Fe2Co2Ni3Pd3 (Pm)

Fe2Co2Ni3Pd3 was built from FeCoNi3 (R3m; itself made from Ni by substitution) by making a 1 + 1 superlattice of Ni and Pd (11-20) planes.

How was it computed?
Structure relaxed by PBEsol in the program VASP. Also run on that structure: r2SCAN (VASP) and TM (VASP). Relaxed separately: the machine-learned potential SevenNet-l3i5.

Computing times, on virtual CPUs of a shared Intel Xeon server
Method | k-points | One run
PBEsol (VASP) | 12×7×3 | 4 min on 6 CPUs
r2SCAN (VASP) | 12×7×3 | 13 min on 8 CPUs
TM (VASP) | 12×7×3 | 17 min on 8 CPUs
SevenNet-l3i5 | n/a | 1.1 s on 1 CPU
One run is the wall time to compute the 10-atom cell from scratch, at fixed geometry with those k-points, plus any analysis of its bands, orbitals and charges, which differs between methods.

TM is Tao and Mo's meta-GGA, which comes from an expansion of the density matrix. The density of states is a broadened average over interpolated bands, and can be 20% or more from the value at the Fermi level itself. The spins were started parallel, and another order may lie lower.

What does the calculation predict?
Formation energy (eV/atom): PBEsol gives 0.043, SevenNet-l3i5 gives 0.077
Spin moment per atom (μB): PBEsol gives 1.20, r2SCAN gives 1.29, TM gives 1.23
Volume per atom (Å³): PBEsol gives 11.97, SevenNet-l3i5 gives 12.56
Bulk modulus (GPa): SevenNet-l3i5 gives 148
Density of states within 0.4 eV of E_F (states/eV per atom): PBEsol gives 1.09, r2SCAN gives 0.88, TM gives 0.99

It has no band gap in PBEsol.

What is known of its stability?
At 0 K, SevenNet-l3i5 finds it unstable, with imaginary vibration in a supercell of 80 atoms (down to 36i cm⁻¹). In PBEsol it is unstable against its elements.

Where are the atoms?
The crystal is monoclinic (Pm). Its primitive cell in fractional coordinates:
a, b, c = 2.605, 4.379, 10.539 Å; α, β, γ = 95.28°, 90°, 90°
Fe 0 0.3897 0.1965
Fe 0.5 0.8827 0.2005
Co 0 0.6075 0.8024
Co 0.5 0.1214 0.799
Pd 0 0.9986 0.9977
Pd 0 0.2362 0.5981
Pd 0 0.7643 0.4042
Ni 0.5 0.499 0.9988
Ni 0.5 0.7368 0.6182
Ni 0.5 0.2639 0.3846